Ir3Cu3Al2 (R-3m)

Ir3Cu3Al2 was modelled from Ag3Cu3Al2 (R-3m; itself made from Cu3Al by substitution) by replacing Ag by Ir.

Structure relaxed by PBE in the program VASP. Relaxed separately: the machine-learned potential PET-OMat-S.

Computing times, on virtual CPUs of a shared server
Method | k-points | One run
PBE (VASP) | 9×9×9 | 2.7 min on 1 CPU
PET-OMat-S | n/a | under 1 s on 1 CPU
One run is the wall time to compute the 8-atom cell from scratch, at fixed geometry with those k-points, plus any analysis of its bands, orbitals and charges, which differs between methods.

A machine-learned potential finds that this structure, once disturbed, distorts and gains at least 156 meV per atom. The density of states is a broadened average over interpolated bands, and can be 20% or more from the value at the Fermi level itself.

The crystal is trigonal (R-3m). Its primitive cell in extended XYZ format, in Å:
8
Lattice="2.1649 3.7498 0 -2.1649 3.7498 0 0 -2.4999 6.848" pbc="T T T"
Al 0 0 5.117
Al 0 5 1.731
Cu 0 2.5 3.424
Cu 0 0 2.604
Cu 0 5 4.244
Ir 0 0 0
Ir 0 2.5 6.042
Ir 0 2.5 0.806

Formation energy (eV/atom): PBE gives −0.142, PET-OMat-S gives −0.139
Volume per atom (Å³): PBE gives 13.90, PET-OMat-S gives 13.87
Density of states at E_F (states/eV per atom): PBE gives 0.67

It has no band gap in PBE, and the states at the Fermi level are mainly Ir d.

At 0 K, PET-OMat-S finds it unstable against strain.